Computed properties of MoSiC2 (P3m1)

The starting structure is that of SiC (P6_3mc), with half of the Si replaced by Mo in one ordered arrangement.

Structure relaxed by PBEsol in a DFT program. Relaxed separately: the machine-learned potential PET-MAD-S 1.6 and r2SCAN.

Computing times, on virtual CPUs of a shared Intel Xeon (Granite Rapids) server
Method | k-points | One run
PBEsol | 15×15×4 | 94 s on 1 CPU
r2SCAN | 15×15×4 | 64 s on 1 CPU
PET-MAD-S 1.6 | n/a | under 1 s on 1 CPU
One run is the wall time to compute the 8-atom cell from scratch, at fixed geometry with those k-points, plus any analysis of its bands, orbitals and charges, which differs between methods.

A machine-learned potential finds that this structure, once disturbed, distorts and gains at least 163 meV per atom. The density of states is a broadened average over interpolated bands, and can be 20% or more from the value at the Fermi level itself. The formation energy's elemental references include diamond-cubic C.

Trigonal, P3m1 (No. 156), with a = 3.097 Å, c = 10.987 Å
C 1a (0, 0, 0.7313), 1c (2/3, 1/3, 0.2746), 1b (1/3, 2/3, 0.5019), 1b (1/3, 2/3, 0.0081)
Si 1c (2/3, 1/3, 0.4476), 1b (1/3, 2/3, 0.6778)
Mo 1a (0, 0, 0.9225), 1b (1/3, 2/3, 0.1881)

At 0 K, PET-MAD-S 1.6 finds no imaginary vibration in a supercell of 32 atoms. In PBEsol it is unstable against its elements.

Property | PBEsol | PET-MAD-S 1.6 | r2SCAN
Formation energy (eV/atom) | 0.202 | 0.137 | 0.134
Volume per atom (Å³) | 11.41 | 11.47 | 11.54
Bulk modulus (GPa) | n/a | 215 | n/a
Density of states at E_F (states/eV per atom) | 0.42 | n/a | 0.43

It has no band gap in PBEsol, and the states at the Fermi level are mainly Mo d.